Relaxed structures: ZrRuMnAl

A uniaxial stress strained ZrRuMnAl along [001]. Positive strain is tensile. The atoms and the rest of the lattice relaxed, so that the only stress is the imposed one.

ZrRuMnAl (F-43m), -1.6% uniaxial strain along [001], spin-polarized, relaxed in PBEsol (VASP):
{"group": "I-4m2", "cell": {"a": 4.394, "c": 6.081}, "sites": [["Al", "2b", 0, 0, 0.5], ["Mn", "2d", 0, 0.5, 0.75], ["Ru", "2c", 0, 0.5, 0.25], ["Zr", "2a", 0, 0, 0]]}

ZrRuMnAl (F-43m), -1.6% uniaxial strain along [001], spin-polarized, relaxed in LDA (GPAW):
{"group": "I-4m2", "cell": {"a": 4.349, "c": 6.019}, "sites": [["Al", "2b", 0, 0, 0.5], ["Mn", "2c", 0, 0.5, 0.25], ["Ru", "2d", 0, 0.5, 0.75], ["Zr", "2a", 0, 0, 0]]}

ZrRuMnAl (F-43m), -0.8% uniaxial strain along [001], spin-polarized, relaxed in PBEsol (VASP):
{"group": "I-4m2", "cell": {"a": 4.382, "c": 6.131}, "sites": [["Al", "2b", 0, 0, 0.5], ["Mn", "2d", 0, 0.5, 0.75], ["Ru", "2c", 0, 0.5, 0.25], ["Zr", "2a", 0, 0, 0]]}

ZrRuMnAl (F-43m), -0.8% uniaxial strain along [001], spin-polarized, relaxed in LDA (GPAW):
{"group": "I-4m2", "cell": {"a": 4.337, "c": 6.068}, "sites": [["Al", "2b", 0, 0, 0.5], ["Mn", "2d", 0, 0.5, 0.75], ["Ru", "2c", 0, 0.5, 0.25], ["Zr", "2a", 0, 0, 0]]}

ZrRuMnAl (F-43m), +0.8% uniaxial strain along [001], spin-polarized, relaxed in PBEsol (VASP):
{"group": "I-4m2", "cell": {"a": 4.358, "c": 6.23}, "sites": [["Al", "2b", 0, 0, 0.5], ["Mn", "2d", 0, 0.5, 0.75], ["Ru", "2c", 0, 0.5, 0.25], ["Zr", "2a", 0, 0, 0]]}

ZrRuMnAl (F-43m), +0.8% uniaxial strain along [001], spin-polarized, relaxed in LDA (GPAW):
{"group": "I-4m2", "cell": {"a": 4.314, "c": 6.166}, "sites": [["Al", "2b", 0, 0, 0.5], ["Mn", "2d", 0, 0.5, 0.75], ["Ru", "2c", 0, 0.5, 0.25], ["Zr", "2a", 0, 0, 0]]}

ZrRuMnAl (F-43m), +1.6% uniaxial strain along [001], spin-polarized, relaxed in PBEsol (VASP):
{"group": "I-4m2", "cell": {"a": 4.347, "c": 6.279}, "sites": [["Al", "2b", 0, 0, 0.5], ["Mn", "2d", 0, 0.5, 0.75], ["Ru", "2c", 0, 0.5, 0.25], ["Zr", "2a", 0, 0, 0]]}

ZrRuMnAl (F-43m), +1.6% uniaxial strain along [001], spin-polarized, relaxed in LDA (GPAW):
{"group": "I-4m2", "cell": {"a": 4.303, "c": 6.215}, "sites": [["Al", "2b", 0, 0, 0.5], ["Mn", "2d", 0, 0.5, 0.75], ["Ru", "2c", 0, 0.5, 0.25], ["Zr", "2a", 0, 0, 0]]}

ZrRuMnAl (F-43m), +1.6% uniaxial strain along [001], other dimensions held, spin-polarized, relaxed in PBEsol (VASP):
{"group": "I-4m2", "cell": {"a": 4.37, "c": 6.279}, "sites": [["Al", "2b", 0, 0, 0.5], ["Mn", "2d", 0, 0.5, 0.75], ["Ru", "2c", 0, 0.5, 0.25], ["Zr", "2a", 0, 0, 0]]}

ZrRuMnAl (F-43m), +1.6% uniaxial strain along [001], other dimensions held, spin-polarized, relaxed in LDA (GPAW):
{"group": "I-4m2", "cell": {"a": 4.325, "c": 6.215}, "sites": [["Al", "2b", 0, 0, 0.5], ["Mn", "2d", 0, 0.5, 0.75], ["Ru", "2c", 0, 0.5, 0.25], ["Zr", "2a", 0, 0, 0]]}
